Monoclinic Co4TiZrSi4 from first principles

This crystal was modelled from Co4HfZrSi4 (C2/m; itself made from Co2HfSi2 by substitution) by replacing Hf by Ti.

We optimised the atoms and lattice with plane-wave PBEsol in VASP, keeping the symmetry. For comparison we relaxed it with the machine-learned potential MACE-MPA-0.

Computing times, on virtual CPUs of a shared server
Method | k-points | One run
PBEsol (VASP) | 10×10×5 | 1.8 min on 4 CPUs
MACE-MPA-0 | n/a | under 1 s on 1 CPU
One run is the wall time to compute the 10-atom cell from scratch, at fixed geometry with those k-points, plus any analysis of its bands, orbitals and charges, which differs between methods.

The density of states is a broadened average over interpolated bands, and can be 20% or more from the value at the Fermi level itself. The properties listed below are for a state with no moment on Co.

Formation energy (eV/atom): PBEsol gives −0.792, MACE-MPA-0 gives −0.729
Volume per atom (Å³): PBEsol gives 12.81, MACE-MPA-0 gives 13.27
Bulk modulus (GPa): MACE-MPA-0 gives 188
Density of states at E_F (states/eV per atom): PBEsol gives 0.52

It has no band gap in PBEsol, and the states at the Fermi level are mainly Co d and Ti d.

At 0 K, MACE-MPA-0 finds no imaginary vibration in a supercell of 80 atoms.

The crystal is monoclinic, C2/m (No. 12), with a = 10.243 Å, b = 3.662 Å, c = 7.309 Å, β = 110.8°. Its sites are Si 4i (0.3813, 0, 0.185), 4i (0.6226, 0, 0.306); Co 4i (0.2521, 0, 0.375), 4i (0.7529, 0, 0.125); Zr 2c (0, 0, 1/2); Ti 2a (0, 0, 0).